Computed properties of Sr4N2Se (Cmcm)

Sr4N2Se was modelled from Ca4N2Se (Cmcm) by replacing Ca by Sr.

How was it computed?
r2SCAN: meta-GGA DFT (our DFT code), gave the structure
G0W0@r2SCAN: many-body GW (VASP), at the r2SCAN geometry
PBEsol: plane-wave DFT (our DFT code), relaxed for itself

Computing times, on virtual CPUs of a shared Intel Xeon server
Method | k-points | One run
r2SCAN (our DFT code) | 7×7×2 | 3.6 min on 1 CPU
PBEsol (our DFT code) | 7×7×2 | 2.2 min on 1 CPU
r2SCAN+rVV10 (our DFT code) | 7×7×2 | 72 s on 2 CPUs
DD-r2SCANH (VASP) | 4×4×1 | not given
HSE06 (VASP) | 4×4×1 | not given
G0W0@r2SCAN (VASP) | 4×4×1 | not given
One run is the wall time to compute the 14-atom cell from scratch, at fixed geometry with those k-points, plus any analysis of its bands, orbitals and charges, which differs between methods. One run of DD-r2SCANH (VASP) leaves out the run for its permittivity.

The G0W0@r2SCAN gap is rough, as its basis and k-mesh aren't fully converged.

Where are the atoms?
data_Sr4N2Se
_symmetry_space_group_name_H-M 'Cmcm'
_symmetry_Int_Tables_number 63
_cell_length_a 3.989
_cell_length_b 13.077
_cell_length_c 12.939
_cell_angle_alpha 90
_cell_angle_beta 90
_cell_angle_gamma 90
loop_
_atom_site_label
_atom_site_fract_x
_atom_site_fract_y
_atom_site_fract_z
N1 0 0.6385 0.0676
Sr1 0 0 0
Sr2 0 0.5638 0.25
Sr3 0 0.2651 0.1028
Se1 0 0.1081 0.75

What does the calculation predict?
Property | r2SCAN | G0W0@r2SCAN | PBEsol
Band gap (eV) | 0.74 | 0.86 | 0.40
Formation energy (eV/atom) | −1.141 | n/a | −1.017
Volume per atom (Å³) | 24.10 | n/a | 23.38
Bulk modulus (GPa) | n/a | n/a | 54
Harmonic-mean electron mass (m_e) | 0.295 | n/a | 0.230
Harmonic-mean hole mass (m_e) | 1.10 | n/a | 0.94

In r2SCAN the gap is indirect; the valence edge is mainly N p. The hybrid DD-r2SCANH in the program VASP disagrees on the band gap, giving 1.57 eV. The hybrid HSE06 in the program VASP disagrees on the band gap, giving 1.20 eV.

What is known of its stability?
At 0 K, r2SCAN finds no imaginary vibration at the zone centre.